Relaxed structures: GaAlPSb

One point defect at a time was put into GaAlPSb: Sb-on-P antisite (site 1 of 3); P vacancy (site 2 of 3). The perfect cell has 48 atoms. Its lattice was held, and the atoms relaxed.

GaAlPSb (P3m1), relaxed in r2SCAN (our DFT code):
{"group": "P3m1", "cell": {"a": 4.11, "c": 20.213}, "sites": [["Al", "1a", 0, 0, 0.9972], ["Al", "1b", "1/3", "2/3", 0.3302], ["Al", "1c", "2/3", "1/3", 0.6638], ["Ga", "1a", 0, 0, 0.5125], ["Ga", "1b", "1/3", "2/3", 0.8454], ["Ga", "1c", "2/3", "1/3", 0.1482], ["P", "1a", 0, 0, 0.8801], ["P", "1c", "2/3", "1/3", 0.0314], ["P", "1c", "2/3", "1/3", 0.5467], ["Sb", "1a", 0, 0, 0.3811], ["Sb", "1b", "1/3", "2/3", 0.1987], ["Sb", "1b", "1/3", "2/3", 0.7146]]}

GaAlPSb (P3m1), relaxed in PBEsol (our DFT code):
{"group": "P3m1", "cell": {"a": 4.096, "c": 20.165}, "sites": [["Al", "1a", 0, 0, 0.0028], ["Al", "1b", "1/3", "2/3", 0.67], ["Al", "1c", "2/3", "1/3", 0.3362], ["Ga", "1a", 0, 0, 0.4872], ["Ga", "1b", "1/3", "2/3", 0.1543], ["Ga", "1c", "2/3", "1/3", 0.8522], ["P", "1a", 0, 0, 0.1201], ["P", "1c", "2/3", "1/3", 0.4535], ["P", "1c", "2/3", "1/3", 0.969], ["Sb", "1a", 0, 0, 0.6185], ["Sb", "1b", "1/3", "2/3", 0.2849], ["Sb", "1b", "1/3", "2/3", 0.8014]]}

GaAlPSb (P3m1), relaxed in r2SCAN+D3(BJ) (our DFT code):
{"group": "P3m1", "cell": {"a": 4.089, "c": 20.123}, "sites": [["Al", "1a", 0, 0, 0.9974], ["Al", "1b", "1/3", "2/3", 0.6638], ["Al", "1c", "2/3", "1/3", 0.3301], ["Ga", "1a", 0, 0, 0.5123], ["Ga", "1b", "1/3", "2/3", 0.1482], ["Ga", "1c", "2/3", "1/3", 0.8455], ["P", "1a", 0, 0, 0.8802], ["P", "1b", "1/3", "2/3", 0.0313], ["P", "1b", "1/3", "2/3", 0.5466], ["Sb", "1a", 0, 0, 0.3811], ["Sb", "1c", "2/3", "1/3", 0.1987], ["Sb", "1c", "2/3", "1/3", 0.7148]]}

GaAlPSb (P3m1), relaxed in LDA (CP2K):
{"group": "P3m1", "cell": {"a": 4.066, "c": 19.985}, "sites": [["Al", "1a", 0, 0, 0.0028], ["Al", "1b", "1/3", "2/3", 0.6696], ["Al", "1c", "2/3", "1/3", 0.336], ["Ga", "1a", 0, 0, 0.4875], ["Ga", "1b", "1/3", "2/3", 0.1547], ["Ga", "1c", "2/3", "1/3", 0.8516], ["P", "1a", 0, 0, 0.1202], ["P", "1c", "2/3", "1/3", 0.4534], ["P", "1c", "2/3", "1/3", 0.9688], ["Sb", "1a", 0, 0, 0.6189], ["Sb", "1b", "1/3", "2/3", 0.2855], ["Sb", "1b", "1/3", "2/3", 0.8011]]}

A neutral Sb-on-P antisite (site 1 of 3) in GaAlPSb (P3m1), 48-atom cell, relaxed in r2SCAN (our DFT code):
{"group": "P3m1", "cell": {"a": 8.22, "c": 20.213}, "sites": [["Al", "1a", 0, 0, 0.9928], ["Al", "1b", "1/3", "2/3", 0.3414], ["Al", "1c", "2/3", "1/3", 0.6683], ["Al", "3d", 0.0011, 0.5005, 0.002], ["Al", "3d", 0.1666, 0.3332, 0.6696], ["Al", "3d", 0.3331, 0.1665, 0.3364], ["Ga", "1a", 0, 0, 0.4881], ["Ga", "1b", "1/3", "2/3", 0.8508], ["Ga", "1c", "2/3", "1/3", 0.156], ["Ga", "3d", 0.1769, 0.3537, 0.1578], ["Ga", "3d", 0.3363, 0.1682, 0.8494], ["Ga", "3d", 0.5004, 0.0009, 0.4888], ["P", "1b", "1/3", "2/3", 0.4569], ["P", "1b", "1/3", "2/3", 0.9678], ["P", "3d", 0.0011, 0.5006, 0.1198], ["P", "3d", 0.3336, 0.1668, 0.4535], ["P", "3d", 0.3366, 0.1683, 0.9659], ["Sb", "1a", 0, 0, 0.1211], ["Sb", "1a", 0, 0, 0.6191], ["Sb", "1c", "2/3", "1/3", 0.286], ["Sb", "1c", "2/3", "1/3", 0.7983], ["Sb", "3d", 0.0004, 0.5002, 0.6193], ["Sb", "3d", 0.1667, 0.3334, 0.8008], ["Sb", "3d", 0.1692, 0.3383, 0.2879]]}

A neutral Sb-on-P antisite (site 1 of 3) in GaAlPSb (P3m1), 48-atom cell, relaxed in PBEsol (our DFT code):
{"group": "P3m1", "cell": {"a": 8.192, "c": 20.165}, "sites": [["Al", "1a", 0, 0, 0.6681], ["Al", "1b", "1/3", "2/3", 0.9929], ["Al", "1c", "2/3", "1/3", 0.342], ["Al", "3d", 0.0003, 0.5002, 0.6697], ["Al", "3d", 0.1668, 0.3336, 0.3365], ["Al", "3d", 0.3344, 0.1672, 0.0022], ["Ga", "1a", 0, 0, 0.1556], ["Ga", "1b", "1/3", "2/3", 0.487], ["Ga", "1c", "2/3", "1/3", 0.8515], ["Ga", "3d", 0.165, 0.3301, 0.85], ["Ga", "3d", 0.3322, 0.1661, 0.4878], ["Ga", "3d", 0.5105, 0.0211, 0.1576], ["P", "1c", "2/3", "1/3", 0.4577], ["P", "1c", "2/3", "1/3", 0.9684], ["P", "3d", 0.1649, 0.3299, 0.9664], ["P", "3d", 0.1666, 0.3331, 0.4538], ["P", "3d", 0.334, 0.167, 0.1201], ["Sb", "1a", 0, 0, 0.2856], ["Sb", "1a", 0, 0, 0.7981], ["Sb", "1b", "1/3", "2/3", 0.1214], ["Sb", "1b", "1/3", "2/3", 0.6182], ["Sb", "3d", 0, 0.5, 0.8009], ["Sb", "3d", 0.3339, 0.167, 0.6185], ["Sb", "3d", 0.5027, 0.0054, 0.2876]]}

A neutral Sb-on-P antisite (site 1 of 3) in GaAlPSb (P3m1), 48-atom cell, relaxed in r2SCAN+D3(BJ) (our DFT code):
{"group": "P3m1", "cell": {"a": 8.178, "c": 20.123}, "sites": [["Al", "1a", 0, 0, 0.6684], ["Al", "1b", "1/3", "2/3", 0.9926], ["Al", "1c", "2/3", "1/3", 0.3415], ["Al", "3d", 0.0002, 0.5001, 0.6698], ["Al", "3d", 0.1668, 0.3336, 0.3364], ["Al", "3d", 0.3343, 0.1672, 0.0018], ["Ga", "1a", 0, 0, 0.1558], ["Ga", "1b", "1/3", "2/3", 0.4883], ["Ga", "1c", "2/3", "1/3", 0.8509], ["Ga", "3d", 0.1651, 0.3302, 0.8494], ["Ga", "3d", 0.3324, 0.1662, 0.489], ["Ga", "3d", 0.5102, 0.0205, 0.1577], ["P", "1c", "2/3", "1/3", 0.4571], ["P", "1c", "2/3", "1/3", 0.968], ["P", "3d", 0.165, 0.33, 0.966], ["P", "3d", 0.1666, 0.3331, 0.4536], ["P", "3d", 0.3342, 0.1671, 0.1197], ["Sb", "1a", 0, 0, 0.2858], ["Sb", "1a", 0, 0, 0.7983], ["Sb", "1b", "1/3", "2/3", 0.121], ["Sb", "1b", "1/3", "2/3", 0.619], ["Sb", "3d", 0.3338, 0.1669, 0.6192], ["Sb", "3d", 0.5, 0.0001, 0.8009], ["Sb", "3d", 0.5025, 0.005, 0.2877]]}

A neutral Sb-on-P antisite (site 1 of 3) in GaAlPSb (P3m1), 48-atom cell, relaxed in LDA (CP2K):
{"group": "P3m1", "cell": {"a": 8.132, "c": 19.985}, "sites": [["Al", "1a", 0, 0, 0.9932], ["Al", "1b", "1/3", "2/3", 0.3417], ["Al", "1c", "2/3", "1/3", 0.6678], ["Al", "3d", 0.0009, 0.5005, 0.0022], ["Al", "3d", 0.1665, 0.333, 0.6693], ["Al", "3d", 0.3332, 0.1666, 0.3363], ["Ga", "1a", 0, 0, 0.4873], ["Ga", "1b", "1/3", "2/3", 0.8509], ["Ga", "1c", "2/3", "1/3", 0.1559], ["Ga", "3d", 0.1769, 0.3539, 0.158], ["Ga", "3d", 0.3365, 0.1682, 0.8494], ["Ga", "3d", 0.5005, 0.001, 0.4881], ["P", "1b", "1/3", "2/3", 0.4575], ["P", "1b", "1/3", "2/3", 0.9682], ["P", "3d", 0.0008, 0.5004, 0.1202], ["P", "3d", 0.3336, 0.1668, 0.4537], ["P", "3d", 0.3366, 0.1683, 0.9662], ["Sb", "1a", 0, 0, 0.1214], ["Sb", "1a", 0, 0, 0.6186], ["Sb", "1c", "2/3", "1/3", 0.2862], ["Sb", "1c", "2/3", "1/3", 0.7978], ["Sb", "3d", 0.0005, 0.5002, 0.6189], ["Sb", "3d", 0.1667, 0.3334, 0.8005], ["Sb", "3d", 0.1693, 0.3386, 0.2882]]}

A neutral P vacancy (site 2 of 3) in GaAlPSb (P3m1), 48-atom cell, relaxed in r2SCAN (our DFT code):
{"group": "P3m1", "cell": {"a": 8.22, "c": 20.213}, "sites": [["Al", "1a", 0, 0, 0.388], ["Al", "1b", "1/3", "2/3", 0.6622], ["Al", "1c", "2/3", "1/3", 0.0064], ["Al", "3d", 0.1664, 0.3329, 0.0034], ["Al", "3d", 0.3293, 0.1646, 0.6662], ["Al", "3d", 0.5038, 0.0075, 0.3348], ["Ga", "1a", 0, 0, 0.8513], ["Ga", "1b", "1/3", "2/3", 0.1562], ["Ga", "1c", "2/3", "1/3", 0.4854], ["Ga", "3d", 0.0006, 0.5003, 0.851], ["Ga", "3d", 0.1623, 0.3246, 0.4755], ["Ga", "3d", 0.3269, 0.1634, 0.1599], ["P", "1a", 0, 0, 0.9682], ["P", "1c", "2/3", "1/3", 0.1264], ["P", "3d", 0.1664, 0.3328, 0.1209], ["P", "3d", 0.5004, 0.0007, 0.9688], ["P", "3d", 0.5008, 0.0015, 0.4509], ["Sb", "1b", "1/3", "2/3", 0.2864], ["Sb", "1b", "1/3", "2/3", 0.7973], ["Sb", "1c", "2/3", "1/3", 0.6175], ["Sb", "3d", 0.165, 0.3299, 0.6104], ["Sb", "3d", 0.3023, 0.1512, 0.293], ["Sb", "3d", 0.3327, 0.1664, 0.7989]]}

A neutral P vacancy (site 2 of 3) in GaAlPSb (P3m1), 48-atom cell, relaxed in PBEsol (our DFT code):
{"group": "P3m1", "cell": {"a": 8.192, "c": 20.165}, "sites": [["Al", "1a", 0, 0, 0.3999], ["Al", "1b", "1/3", "2/3", 0.6614], ["Al", "1c", "2/3", "1/3", 0.0066], ["Al", "3d", 0.1665, 0.333, 0.0035], ["Al", "3d", 0.3281, 0.1641, 0.666], ["Al", "3d", 0.5055, 0.0109, 0.335], ["Ga", "1a", 0, 0, 0.8519], ["Ga", "1b", "1/3", "2/3", 0.1565], ["Ga", "1c", "2/3", "1/3", 0.4844], ["Ga", "3d", 0.0009, 0.5005, 0.8512], ["Ga", "3d", 0.1599, 0.3199, 0.473], ["Ga", "3d", 0.3272, 0.1636, 0.1599], ["P", "1a", 0, 0, 0.9688], ["P", "1c", "2/3", "1/3", 0.1266], ["P", "3d", 0.1665, 0.333, 0.1212], ["P", "3d", 0.5003, 0.0006, 0.4514], ["P", "3d", 0.5003, 0.0006, 0.969], ["Sb", "1b", "1/3", "2/3", 0.2869], ["Sb", "1b", "1/3", "2/3", 0.7964], ["Sb", "1c", "2/3", "1/3", 0.6171], ["Sb", "3d", 0.1648, 0.3296, 0.6082], ["Sb", "3d", 0.2917, 0.1458, 0.293], ["Sb", "3d", 0.3323, 0.1662, 0.7987]]}

A neutral P vacancy (site 2 of 3) in GaAlPSb (P3m1), 48-atom cell, relaxed in r2SCAN+D3(BJ) (our DFT code):
{"group": "P3m1", "cell": {"a": 8.178, "c": 20.123}, "sites": [["Al", "1a", 0, 0, 0.3902], ["Al", "1b", "1/3", "2/3", 0.6619], ["Al", "1c", "2/3", "1/3", 0.0066], ["Al", "3d", 0.1664, 0.3329, 0.0034], ["Al", "3d", 0.329, 0.1645, 0.6662], ["Al", "3d", 0.504, 0.008, 0.3348], ["Ga", "1a", 0, 0, 0.8514], ["Ga", "1b", "1/3", "2/3", 0.1562], ["Ga", "1c", "2/3", "1/3", 0.4852], ["Ga", "3d", 0.0007, 0.5004, 0.851], ["Ga", "3d", 0.1616, 0.3231, 0.4751], ["Ga", "3d", 0.3268, 0.1634, 0.16], ["P", "1a", 0, 0, 0.9684], ["P", "1c", "2/3", "1/3", 0.1267], ["P", "3d", 0.1664, 0.3329, 0.121], ["P", "3d", 0.5004, 0.0008, 0.9689], ["P", "3d", 0.5007, 0.0014, 0.451], ["Sb", "1b", "1/3", "2/3", 0.2864], ["Sb", "1b", "1/3", "2/3", 0.7969], ["Sb", "1c", "2/3", "1/3", 0.6174], ["Sb", "3d", 0.1649, 0.3297, 0.6098], ["Sb", "3d", 0.3004, 0.1502, 0.2931], ["Sb", "3d", 0.3326, 0.1663, 0.7988]]}

A neutral P vacancy (site 2 of 3) in GaAlPSb (P3m1), 48-atom cell, relaxed in LDA (CP2K):
{"group": "P3m1", "cell": {"a": 8.132, "c": 19.985}, "sites": [["Al", "1a", 0, 0, 0.3935], ["Al", "1b", "1/3", "2/3", 0.6614], ["Al", "1c", "2/3", "1/3", 0.0068], ["Al", "3d", 0.1664, 0.3329, 0.0034], ["Al", "3d", 0.3289, 0.1644, 0.6656], ["Al", "3d", 0.5047, 0.0094, 0.3343], ["Ga", "1a", 0, 0, 0.851], ["Ga", "1b", "1/3", "2/3", 0.1569], ["Ga", "1c", "2/3", "1/3", 0.4851], ["Ga", "3d", 0.0007, 0.5003, 0.8506], ["Ga", "3d", 0.1613, 0.3227, 0.4748], ["Ga", "3d", 0.3266, 0.1633, 0.1603], ["P", "1a", 0, 0, 0.9684], ["P", "1c", "2/3", "1/3", 0.1273], ["P", "3d", 0.1665, 0.333, 0.1213], ["P", "3d", 0.5004, 0.0008, 0.9689], ["P", "3d", 0.5006, 0.0013, 0.4507], ["Sb", "1b", "1/3", "2/3", 0.2872], ["Sb", "1b", "1/3", "2/3", 0.7967], ["Sb", "1c", "2/3", "1/3", 0.6174], ["Sb", "3d", 0.1649, 0.3299, 0.6095], ["Sb", "3d", 0.2974, 0.1487, 0.2936], ["Sb", "3d", 0.3326, 0.1663, 0.7985]]}
